Relaxed structures: Mo2SSe2Te

In Mo2SSe2Te, every Mo atom was replaced by Ti, Nb or Pt. Each began in the structure of Mo2SSe2Te, and the atoms and the lattice relaxed within its symmetry.

Mo2SSe2Te (P3m1), relaxed in PBE+D3(BJ) (GPAW):
{"group": "P3m1", "cell": {"a": 3.293, "c": 12.756}, "sites": [["Mo", "1b", "1/3", "2/3", 0.2582], ["Mo", "1c", "2/3", "1/3", 0.7533], ["S", "1b", "1/3", "2/3", 0.8712], ["Se", "1b", "1/3", "2/3", 0.6213], ["Se", "1c", "2/3", "1/3", 0.3876], ["Te", "1c", "2/3", "1/3", 0.1084]]}

Ti2SSe2Te (P3m1), relaxed in PBE+D3(BJ) (GPAW):
{"group": "P3m1", "cell": {"a": 3.434, "c": 12.602}, "sites": [["S", "1b", "1/3", "2/3", 0.8661], ["Se", "1b", "1/3", "2/3", 0.6214], ["Se", "1c", "2/3", "1/3", 0.3864], ["Te", "1c", "2/3", "1/3", 0.1076], ["Ti", "1b", "1/3", "2/3", 0.2645], ["Ti", "1c", "2/3", "1/3", 0.7541]]}

Pt2SSe2Te (P3m1), unstable to distortion according to a learned potential, relaxed in PBE+D3(BJ) (GPAW):
{"group": "P3m1", "cell": {"a": 3.587, "c": 10.941}, "sites": [["Pt", "1b", "1/3", "2/3", 0.2548], ["Pt", "1c", "2/3", "1/3", 0.7531], ["S", "1b", "1/3", "2/3", 0.8815], ["Se", "1b", "1/3", "2/3", 0.6168], ["Se", "1c", "2/3", "1/3", 0.3952], ["Te", "1c", "2/3", "1/3", 0.0986]]}

Nb2SSe2Te (P3m1), held on the lattice of Mo2SSe2Te, relaxed in PBE+D3(BJ) (GPAW):
{"group": "P3m1", "cell": {"a": 3.293, "c": 12.756}, "sites": [["Nb", "1b", "1/3", "2/3", 0.2605], ["Nb", "1c", "2/3", "1/3", 0.7539], ["S", "1b", "1/3", "2/3", 0.875], ["Se", "1b", "1/3", "2/3", 0.6177], ["Se", "1c", "2/3", "1/3", 0.3944], ["Te", "1c", "2/3", "1/3", 0.0985]]}
